Crystal record: Co3Ga2Ge2 (Immm)

The starting structure is a calculated one from the Alexandria database (agm003304168).

PBEsol: plane-wave DFT, gave the structure
SevenNet-l3i5: machine-learned potential, relaxed for itself
r2SCAN: meta-GGA DFT, relaxed for itself
HSE06: hybrid DFT, relaxed for itself

Computing times, on virtual CPUs of a shared AMD EPYC server
Method | k-points | One run
PBEsol | 11×11×11 | 70 s on 1 CPU
r2SCAN | 11×11×11 | 61 s on 1 CPU
HSE06 | 10×10×10 | 39 s on 12 CPUs
SevenNet-l3i5 | n/a | under 1 s on 1 CPU
One run is the wall time to compute the 7-atom cell from scratch, at fixed geometry with those k-points, plus any analysis of its bands, orbitals and charges, which differs between methods.

The properties listed below are for a state with no moment on Co. HSE06 tends to make a metal's bands too wide and its moments too large, so a GGA is often nearer to measurement. The density of states is a broadened average over interpolated bands, and can be 20% or more from the value at the Fermi level itself. The k-mesh alone can make changes of about 3% in the density of states, so its trend here is hardly resolved.

Property | Method and value
Formation energy (eV/atom) | PBEsol gives −0.268, SevenNet-l3i5 gives −0.255, r2SCAN gives −0.084, HSE06 gives 0.015
Bulk modulus (GPa) | PBEsol gives 161, SevenNet-l3i5 gives 135, r2SCAN gives 161
Density of states within 0.4 eV of E_F (states/eV per atom) | PBEsol gives 0.57, r2SCAN gives 0.52, HSE06 gives 0.29
Shear modulus (GPa) | PBEsol gives 73, SevenNet-l3i5 gives 42, r2SCAN gives 76

At 0 K, PBEsol finds no imaginary vibration at the zone centre.

{"space_group": "Immm (No. 71)", "abc_angstrom": [3.888, 4.026, 11.462], "angles": [90, 90, 90], "sites": [["Co", "2a", 0, 0, 0], ["Co", "4i", 0, 0, 0.2387], ["Ga", "4j", 0, 0.5, 0.116], ["Ge", "4j", 0.5, 0, 0.123]]}